Relaxed structures: In7GaAsSb7

In In7GaAsSb7, one Sb atom in 21 (site 1 of 7) was replaced by P, S or Te. All runs used one cell of 48 atoms, in which the atoms and the lattice relaxed.

In7GaAsSb7 (Cm), relaxed in r2SCAN:
{"group": "Cm", "cell": {"a": 7.898, "b": 4.562, "c": 29.953, "beta": 95.02}, "sites": [["As", "2a", 0.1566, 0, 0.4699], ["Ga", "2a", 0.1247, 0.5, 0.874], ["In", "2a", 0.1271, 0, 0.3812], ["In", "2a", 0.2508, 0, 0.7521], ["In", "2a", 0.2511, 0.5, 0.2531], ["In", "2a", 0.3746, 0.5, 0.6239], ["In", "2a", 0.3749, 0, 0.1248], ["In", "2a", 0.4985, 0, 0.4954], ["In", "2a", 0.4989, 0.5, 0.9965], ["Sb", "2a", 0.0302, 0.5, 0.5907], ["Sb", "2a", 0.0304, 0, 0.0914], ["Sb", "2a", 0.1544, 0.5, 0.9633], ["Sb", "2a", 0.2824, 0, 0.8473], ["Sb", "2a", 0.2826, 0.5, 0.3478], ["Sb", "2a", 0.4063, 0.5, 0.7188], ["Sb", "2a", 0.4065, 0, 0.2196]]}

In7GaAsSb7 (Cm), relaxed in HISS:
{"group": "Cm", "cell": {"a": 7.834, "b": 4.522, "c": 29.656, "beta": 95.06}, "sites": [["As", "2a", 0.3435, 0.5, 0.5305], ["Ga", "2a", 0.3751, 0, 0.1253], ["In", "2a", 0.0011, 0, 0.0033], ["In", "2a", 0.0013, 0.5, 0.5039], ["In", "2a", 0.1252, 0.5, 0.8755], ["In", "2a", 0.1254, 0, 0.376], ["In", "2a", 0.2492, 0, 0.7476], ["In", "2a", 0.2494, 0.5, 0.2481], ["In", "2a", 0.3733, 0.5, 0.6198], ["Sb", "2a", 0.0935, 0.5, 0.7805], ["Sb", "2a", 0.0936, 0, 0.281], ["Sb", "2a", 0.2175, 0, 0.6526], ["Sb", "2a", 0.2176, 0.5, 0.1527], ["Sb", "2a", 0.3453, 0, 0.036], ["Sb", "2a", 0.4694, 0.5, 0.9083], ["Sb", "2a", 0.4696, 0, 0.4088]]}

P substituting for Sb (site 1 of 7) in In7GaAsSb7 (Cm), 1 in 21, relaxed in r2SCAN:
48
Lattice="6.8129 -3.9317 -0.0006 -6.8129 -3.9317 -0.0006 0 2.6167 -29.7078" pbc="T T T"
In 2.271 -1.315 -29.587
Sb 0 -5.247 -26.979
Sb -2.271 -1.315 -26.978
P 2.271 -1.315 -26.984
In -4.542 -2.8 -26.1
In 0.152 -2.538 -26.1
In 4.39 -2.538 -26.1
Sb -4.542 -2.646 -23.264
Sb 0.019 -2.614 -23.264
Sb 4.523 -2.614 -23.264
In -2.262 -3.93 -22.256
In 2.271 -3.945 -22.255
In -0.009 0.002 -22.256
Sb -2.263 -3.93 -19.431
Sb 2.271 -3.945 -19.43
Sb -0.008 0.002 -19.43
In 0 -5.245 -18.413
In -2.271 -1.313 -18.412
In 2.271 -1.313 -18.44
As -0.001 -5.245 -15.769
As -2.27 -1.314 -15.768
As 2.271 -1.312 -15.789
In -4.542 -2.625 -15.008
In 0.004 -2.622 -15.008
In 4.538 -2.622 -15.008
Sb -4.542 -2.621 -12.162
Sb 0.004 -2.624 -12.162
Sb 4.538 -2.624 -12.162
In -2.27 -3.933 -11.164
In -0.001 -0.001 -11.163
In 2.271 -3.934 -11.147
Sb -2.27 -3.933 -8.335
Sb 2.271 -3.933 -8.315
Sb -0.001 -0.002 -8.334
In -0.005 -5.247 -7.319
In -2.265 -1.315 -7.319
In 2.271 -1.304 -7.319
Sb -0.012 -5.25 -4.483
Sb -2.259 -1.319 -4.483
Sb 2.271 -1.297 -4.483
Ga -4.542 -2.597 -3.676
Ga 0.021 -2.633 -3.676
Ga 4.521 -2.633 -3.676
Sb -4.542 -2.585 -1.015
Sb 0.032 -2.64 -1.016
Sb 4.51 -2.64 -1.016
In -2.271 -3.932 -0.081
In 0 0 -0.08

P substituting for Sb (site 1 of 7) in In7GaAsSb7 (Cm), 1 in 21, relaxed in PBEsol:
48
Lattice="6.7784 -3.912 -0.0008 -6.7783 -3.9119 -0.0009 -0.0001 2.6015 -29.5337" pbc="T T T"
In 2.26 -1.31 -29.414
Sb 0 -5.222 -26.828
Sb -2.259 -1.31 -26.827
P 2.26 -1.31 -26.829
In -4.519 -2.788 -25.955
In 0.152 -2.526 -25.954
In 4.367 -2.526 -25.954
Sb -4.519 -2.634 -23.135
Sb 0.018 -2.603 -23.134
Sb 4.501 -2.603 -23.134
In -2.251 -3.911 -22.127
In 2.259 -3.927 -22.125
In -0.009 0.001 -22.126
Sb -2.25 -3.911 -19.319
Sb 2.259 -3.927 -19.317
Sb -0.009 0.001 -19.318
In -0.001 -5.22 -18.298
In -2.259 -1.308 -18.297
In 2.259 -1.307 -18.327
As -0.001 -5.22 -15.665
As -2.259 -1.308 -15.664
As 2.259 -1.306 -15.688
In -4.519 -2.613 -14.925
In 0.005 -2.61 -14.925
In 4.514 -2.61 -14.925
Sb -4.519 -2.609 -12.092
Sb 0.004 -2.612 -12.092
Sb 4.514 -2.612 -12.092
In -2.259 -3.914 -11.093
In 2.259 -3.916 -11.075
In -0.001 -0.002 -11.092
Sb -2.259 -3.914 -8.283
Sb 2.259 -3.915 -8.261
Sb -0.001 -0.002 -8.282
In -0.007 -5.221 -7.261
In -2.253 -1.309 -7.26
In 2.259 -1.298 -7.262
Sb -0.014 -5.225 -4.441
Sb -2.245 -1.313 -4.44
Sb 2.259 -1.289 -4.441
Ga -4.519 -2.583 -3.673
Ga 0.022 -2.621 -3.673
Ga 4.497 -2.621 -3.673
Sb -4.519 -2.568 -1.019
Sb 0.035 -2.628 -1.019
Sb 4.485 -2.628 -1.019
In -2.259 -3.912 -0.09
In 0 0 -0.089

P substituting for Sb (site 1 of 7) in In7GaAsSb7 (Cm), 1 in 21, relaxed in HISS:
48
Lattice="6.7504 -3.9019 0.0008 -6.7504 -3.9019 0.0008 0 2.6075 -29.4061" pbc="T T T"
In 2.25 -1.295 -29.291
Sb 0 -5.196 -26.698
Sb -2.25 -1.294 -26.699
P 2.25 -1.295 -26.708
In -4.5 -2.769 -25.831
In 0.149 -2.51 -25.831
In 4.351 -2.51 -25.831
Sb -4.5 -2.617 -23.024
Sb 0.018 -2.585 -23.023
Sb 4.482 -2.585 -23.023
In -2.242 -3.893 -22.04
In 2.25 -3.908 -22.04
In -0.008 0.008 -22.041
Sb -2.242 -3.892 -19.236
Sb 2.25 -3.906 -19.236
Sb -0.008 0.01 -19.237
In -2.25 -1.298 -18.251
In 2.25 -1.297 -18.276
In 0 -5.199 -18.25
As -0.001 -5.199 -15.616
As -2.25 -1.297 -15.617
As 2.25 -1.297 -15.635
In -4.5 -2.601 -14.83
In 0.004 -2.598 -14.83
In 4.497 -2.598 -14.83
Sb -4.5 -2.597 -12.021
Sb 0.003 -2.599 -12.021
Sb 4.497 -2.599 -12.021
In -2.25 -3.9 -11.046
In 2.25 -3.901 -11.034
In -0.001 0.002 -11.047
Sb -2.25 -3.899 -8.243
Sb 2.25 -3.9 -8.228
Sb 0 0.003 -8.244
In -0.005 -5.204 -7.257
In -2.245 -1.303 -7.258
In 2.25 -1.295 -7.259
Sb -0.012 -5.208 -4.441
Sb -2.239 -1.306 -4.442
Sb 2.25 -1.287 -4.442
Ga -4.5 -2.579 -3.63
Ga 0.02 -2.613 -3.63
Ga 4.48 -2.613 -3.63
Sb -4.5 -2.567 -0.992
Sb 0.029 -2.616 -0.992
Sb 4.471 -2.616 -0.992
In -2.25 -3.902 -0.079
In 0 0 -0.08

P substituting for Sb (site 1 of 7) in In7GaAsSb7 (Cm), 1 in 21, relaxed in HSE06:
48
Lattice="6.8231 -3.9283 -0.0028 -6.8231 -3.9283 -0.0028 0 2.5976 -29.5249" pbc="T T T"
In 2.274 -1.331 -29.423
Sb -0.001 -5.256 -26.806
Sb -2.273 -1.328 -26.803
P 2.274 -1.327 -26.822
In -4.549 -2.811 -25.944
In 0.154 -2.546 -25.944
In 4.395 -2.546 -25.944
Sb -4.549 -2.657 -23.118
Sb 0.018 -2.627 -23.119
Sb 4.53 -2.627 -23.119
In 2.274 -3.952 -22.135
In -2.267 -3.939 -22.137
In -0.008 -0.01 -22.134
Sb 2.274 -3.956 -19.314
Sb -2.266 -3.941 -19.315
Sb -0.008 -0.013 -19.313
In 0 -5.252 -18.326
In -2.274 -1.324 -18.323
In 2.274 -1.323 -18.35
As -0.001 -5.249 -15.673
As -2.274 -1.321 -15.67
As 2.274 -1.32 -15.69
In -4.549 -2.631 -14.904
In 0.004 -2.627 -14.904
In 4.545 -2.627 -14.904
Sb -4.549 -2.63 -12.072
Sb 0.002 -2.631 -12.072
Sb 4.546 -2.631 -12.072
In -2.274 -3.936 -11.101
In 2.274 -3.937 -11.09
In -0.001 -0.008 -11.098
Sb -2.274 -3.936 -8.278
Sb 2.274 -3.937 -8.264
Sb -0.001 -0.008 -8.275
In -0.004 -5.245 -7.295
In -2.27 -1.317 -7.293
In 2.274 -1.309 -7.294
Sb -0.011 -5.245 -4.458
Sb -2.264 -1.317 -4.455
Sb 2.274 -1.297 -4.456
Ga -4.549 -2.596 -3.653
Ga 0.019 -2.628 -3.654
Ga 4.53 -2.628 -3.654
Sb -4.549 -2.593 -0.996
Sb 0.026 -2.638 -0.997
Sb 4.523 -2.638 -0.997
In -2.274 -3.929 -0.084
In -0.001 -0.001 -0.082

S substituting for Sb (site 1 of 7) in In7GaAsSb7 (Cm), 1 in 21, relaxed in r2SCAN:
48
Lattice="6.8343 -3.9479 -0.0014 -6.8343 -3.9479 -0.0014 0 2.6215 -29.6738" pbc="T T T"
In 2.278 -1.331 -29.656
Sb 0.002 -5.273 -26.984
Sb -2.28 -1.325 -26.983
S 2.278 -1.329 -26.936
In -4.556 -2.752 -26.026
In 0.091 -2.59 -26.027
In 4.465 -2.59 -26.027
Sb -4.556 -2.672 -23.205
Sb 0.03 -2.62 -23.206
Sb 4.526 -2.62 -23.206
In 2.278 -3.974 -22.196
In -2.261 -3.944 -22.198
In -0.018 0.004 -22.197
Sb 2.278 -3.961 -19.38
Sb -2.27 -3.947 -19.381
Sb -0.008 0.001 -19.38
In 0 -5.268 -18.369
In -2.278 -1.32 -18.368
In 2.278 -1.32 -18.394
As 0 -5.267 -15.731
As -2.278 -1.319 -15.729
As 2.278 -1.319 -15.746
In -4.556 -2.638 -14.987
In 0.003 -2.635 -14.988
In 4.553 -2.635 -14.988
Sb -4.556 -2.634 -12.141
Sb 0.002 -2.636 -12.142
Sb 4.554 -2.636 -12.142
In -2.278 -3.952 -11.157
In 0 -0.004 -11.156
In 2.278 -3.952 -11.145
Sb -2.278 -3.951 -8.324
Sb 2.278 -3.951 -8.309
Sb 0 -0.003 -8.323
In -0.004 -5.271 -7.329
In -2.274 -1.323 -7.327
In 2.278 -1.315 -7.326
Sb -0.008 -5.27 -4.482
Sb -2.27 -1.323 -4.481
Sb 2.278 -1.308 -4.479
Ga -4.556 -2.609 -3.734
Ga 0.022 -2.648 -3.734
Ga 4.535 -2.648 -3.734
Sb -4.556 -2.61 -1.045
Sb 0.022 -2.646 -1.044
Sb 4.534 -2.646 -1.044
In -2.278 -3.95 -0.13
In 0 -0.002 -0.129

S substituting for Sb (site 1 of 7) in In7GaAsSb7 (Cm), 1 in 21, relaxed in PBEsol:
48
Lattice="6.7971 -3.927 -0.0019 -6.7971 -3.927 -0.0019 0 2.6037 -29.5025" pbc="T T T"
In 2.266 -1.328 -29.471
Sb 0.002 -5.248 -26.833
Sb -2.268 -1.321 -26.831
S 2.266 -1.325 -26.778
In -4.531 -2.745 -25.88
In 0.094 -2.577 -25.881
In 4.438 -2.577 -25.881
Sb -4.531 -2.663 -23.073
Sb 0.032 -2.608 -23.074
Sb 4.499 -2.608 -23.074
In 2.266 -3.96 -22.072
In -2.245 -3.925 -22.074
In -0.02 0.002 -22.072
Sb -2.256 -3.928 -19.272
Sb 2.266 -3.945 -19.27
Sb -0.009 -0.001 -19.27
In -0.001 -5.244 -18.263
In -2.265 -1.317 -18.261
In 2.266 -1.317 -18.293
As 2.266 -1.315 -15.654
As 0 -5.243 -15.634
As -2.266 -1.316 -15.632
In -4.531 -2.628 -14.901
In 0.004 -2.624 -14.902
In 4.527 -2.624 -14.902
Sb -4.531 -2.622 -12.071
Sb 0.004 -2.624 -12.071
Sb 4.527 -2.624 -12.071
In -2.264 -3.933 -11.093
In 2.266 -3.935 -11.075
In -0.001 -0.006 -11.091
Sb -2.266 -3.93 -8.277
Sb 2.266 -3.932 -8.256
Sb 0 -0.003 -8.275
In -0.006 -5.244 -7.283
In -2.259 -1.317 -7.281
In 2.266 -1.308 -7.283
Sb -0.01 -5.243 -4.453
Sb -2.255 -1.316 -4.451
Sb 2.266 -1.298 -4.451
Ga -4.531 -2.593 -3.716
Ga 0.024 -2.635 -3.716
Ga 4.508 -2.635 -3.716
Sb -4.531 -2.592 -1.042
Sb 0.025 -2.633 -1.04
Sb 4.506 -2.633 -1.04
In -2.265 -3.928 -0.134
In 0 -0.001 -0.132

Te substituting for Sb (site 1 of 7) in In7GaAsSb7 (Cm), 1 in 21, relaxed in r2SCAN:
48
Lattice="6.8595 -3.9668 -0.003 -6.86 -3.9677 -0.0027 0.0007 2.6232 -29.8333" pbc="T T T"
Sb 0.003 -5.306 -27.147
Sb -2.289 -1.339 -27.144
Te 2.287 -1.347 -27.103
In -0.077 -2.709 -26.056
In 4.651 -2.709 -26.057
In -4.573 -2.587 -26.055
Sb -4.573 -2.671 -23.243
Sb 0.016 -2.645 -23.246
Sb 4.558 -2.645 -23.246
In -2.272 -3.971 -22.245
In 2.287 -3.994 -22.243
In -0.014 -0.003 -22.242
Sb -2.286 -3.972 -19.429
Sb 2.287 -3.974 -19.427
Sb 0 -0.005 -19.426
In 0 -5.297 -18.435
In -2.286 -1.33 -18.432
In 2.287 -1.33 -18.434
As 0.001 -5.296 -15.793
As -2.287 -1.329 -15.79
As 2.287 -1.33 -15.79
In -4.573 -2.655 -15.055
In 0 -2.654 -15.055
In 4.574 -2.654 -15.056
Sb -4.573 -2.653 -12.207
Sb 0 -2.652 -12.208
Sb 4.573 -2.651 -12.208
In -2.286 -3.977 -11.231
In 2.287 -3.977 -11.233
In 0 -0.01 -11.228
Sb -2.288 -3.975 -8.393
Sb 2.286 -3.976 -8.396
Sb 0.001 -0.008 -8.391
In 0 -5.299 -7.417
In -2.287 -1.332 -7.414
In 2.287 -1.335 -7.412
Sb 0.005 -5.291 -4.568
Sb -2.292 -1.324 -4.565
Sb 2.286 -1.336 -4.562
Ga -4.573 -2.653 -3.827
Ga -0.001 -2.655 -3.825
Ga 4.574 -2.654 -3.826
Sb -4.573 -2.667 -1.134
Sb -0.011 -2.643 -1.131
Sb 4.584 -2.643 -1.131
In -2.286 -3.974 -0.159
In 2.287 -3.979 -0.235
In -0.001 -0.007 -0.156

Te substituting for Sb (site 1 of 7) in In7GaAsSb7 (Cm), 1 in 21, relaxed in PBEsol:
48
Lattice="6.8227 -3.9462 -0.0033 -6.8225 -3.9457 -0.0036 -0.0007 2.6046 -29.6558" pbc="T T T"
Sb 0.003 -5.281 -26.991
Sb -2.278 -1.335 -26.988
Te 2.274 -1.343 -26.943
In -0.075 -2.696 -25.904
In 4.622 -2.696 -25.904
In -4.549 -2.58 -25.903
Sb -4.549 -2.664 -23.105
Sb 0.017 -2.635 -23.107
Sb 4.53 -2.635 -23.107
In -2.258 -3.953 -22.115
In 2.274 -3.982 -22.113
In -0.017 -0.008 -22.111
Sb -2.273 -3.956 -19.314
Sb 2.274 -3.959 -19.312
Sb -0.001 -0.01 -19.311
In 0 -5.274 -18.326
In -2.274 -1.328 -18.322
In 2.274 -1.329 -18.327
As 0.001 -5.273 -15.693
As -2.275 -1.327 -15.69
As 2.274 -1.328 -15.691
In -4.549 -2.646 -14.966
In 0 -2.645 -14.967
In 4.548 -2.645 -14.967
Sb -4.549 -2.641 -12.134
Sb 0.001 -2.64 -12.135
Sb 4.548 -2.64 -12.135
In -2.274 -3.958 -11.164
In 2.274 -3.959 -11.164
In -0.001 -0.012 -11.161
Sb -2.275 -3.953 -8.344
Sb 2.274 -3.954 -8.344
Sb 0.001 -0.007 -8.34
In 0 -5.27 -7.372
In -2.274 -1.324 -7.369
In 2.274 -1.327 -7.367
Sb 0.004 -5.261 -4.539
Sb -2.278 -1.315 -4.536
Sb 2.274 -1.326 -4.533
Ga -4.548 -2.636 -3.81
Ga -0.001 -2.638 -3.808
Ga 4.549 -2.638 -3.808
Sb -4.548 -2.649 -1.131
Sb -0.01 -2.626 -1.129
Sb 4.558 -2.627 -1.128
In -2.273 -3.95 -0.162
In 2.274 -3.955 -0.227
In -0.001 -0.004 -0.158

Te substituting for Sb (site 1 of 7) in In7GaAsSb7 (Cm), 1 in 21, relaxed in HSE06:
48
Lattice="6.8644 -3.9569 0.0018 -6.8644 -3.9568 0.0019 0 2.6519 -29.842" pbc="T T T"
Sb -0.001 -5.265 -27.14
Sb -2.287 -1.308 -27.142
Te 2.288 -1.307 -27.111
In -0.07 -2.664 -26.057
In 4.646 -2.664 -26.057
In -4.576 -2.54 -26.057
Sb -4.576 -2.646 -23.246
Sb 0.014 -2.621 -23.245
Sb 4.562 -2.621 -23.245
In 2.288 -3.961 -22.252
In -2.275 -3.938 -22.251
In -0.013 0.019 -22.253
Sb 2.288 -3.951 -19.435
Sb -2.286 -3.948 -19.435
Sb -0.002 0.009 -19.436
In 0 -5.266 -18.442
In -2.288 -1.309 -18.444
In 2.288 -1.309 -18.45
As 0 -5.268 -15.798
As -2.288 -1.311 -15.8
As 2.288 -1.311 -15.805
In -4.576 -2.628 -15.048
In 0 -2.627 -15.048
In 4.576 -2.627 -15.048
Sb -4.576 -2.633 -12.203
Sb 0 -2.633 -12.203
Sb 4.576 -2.633 -12.203
In -2.288 -3.95 -11.227
In 2.288 -3.95 -11.228
In 0 0.007 -11.229
Sb -2.288 -3.955 -8.394
Sb 2.288 -3.956 -8.394
Sb 0 0.002 -8.395
In 0 -5.272 -7.418
In -2.288 -1.315 -7.419
In 2.288 -1.316 -7.419
Sb 0 -5.277 -4.571
Sb -2.288 -1.32 -4.573
Sb 2.288 -1.32 -4.573
Ga -4.576 -2.634 -3.808
Ga 0.002 -2.637 -3.809
Ga 4.574 -2.637 -3.809
Sb -4.576 -2.655 -1.112
Sb -0.015 -2.631 -1.113
Sb 4.591 -2.631 -1.112
In 2.288 -3.955 -0.232
In -2.288 -3.956 -0.144
In 0 0.001 -0.146
